Relaxed structures: FeCo2

In FeCo2, every Co atom was replaced by Mn, Pd or Pt. Each began in the structure of FeCo2, and the atoms and the lattice relaxed within its symmetry.

FeCo2 (P-3m1), spin-polarized, relaxed in rVV10 (VASP):
{"group": "P-3m1", "cell": {"a": 2.516, "c": 6.202}, "sites": [["Co", "2d", "1/3", "2/3", 0.1623], ["Fe", "1b", 0, 0, 0.5]]}

FeMn2 (P-3m1), relaxed in rVV10 (VASP) (doubtful):
{"group": "P-3m1", "cell": {"a": 2.472, "c": 6.071}, "sites": [["Fe", "1b", 0, 0, 0.5], ["Mn", "2d", "1/3", "2/3", 0.1676]]}

FePd2 (P-3m1), spin-polarized, relaxed in PBE (Quantum ESPRESSO):
{"group": "P-3m1", "cell": {"a": 2.761, "c": 6.577}, "sites": [["Fe", "1b", 0, 0, 0.5], ["Pd", "2d", "1/3", "2/3", 0.1812]]}

FePd2 (P-3m1), spin-polarized, relaxed in rVV10 (VASP):
{"group": "P-3m1", "cell": {"a": 2.778, "c": 6.634}, "sites": [["Fe", "1b", 0, 0, 0.5], ["Pd", "2d", "1/3", "2/3", 0.1812]]}

FePt2 (P-3m1), spin-polarized, relaxed in PBE (Quantum ESPRESSO):
{"group": "P-3m1", "cell": {"a": 2.752, "c": 6.701}, "sites": [["Fe", "1b", 0, 0, 0.5], ["Pt", "2d", "1/3", "2/3", 0.1838]]}

FePt2 (P-3m1), spin-polarized, relaxed in rVV10 (VASP):
{"group": "P-3m1", "cell": {"a": 2.786, "c": 6.779}, "sites": [["Fe", "1b", 0, 0, 0.5], ["Pt", "2d", "1/3", "2/3", 0.1852]]}

FePt2 (P-3m1), held on the lattice of FeCo2, spin-polarized, relaxed in PBE (Quantum ESPRESSO):
{"group": "P-3m1", "cell": {"a": 2.509, "c": 6.176}, "sites": [["Fe", "1b", 0, 0, 0.5], ["Pt", "2d", "1/3", "2/3", 0.1817]]}

FePt2 (P-3m1), held on the lattice of FeCo2, spin-polarized, relaxed in rVV10 (VASP):
{"group": "P-3m1", "cell": {"a": 2.516, "c": 6.202}, "sites": [["Fe", "1b", 0, 0, 0.5], ["Pt", "2d", "1/3", "2/3", 0.1825]]}
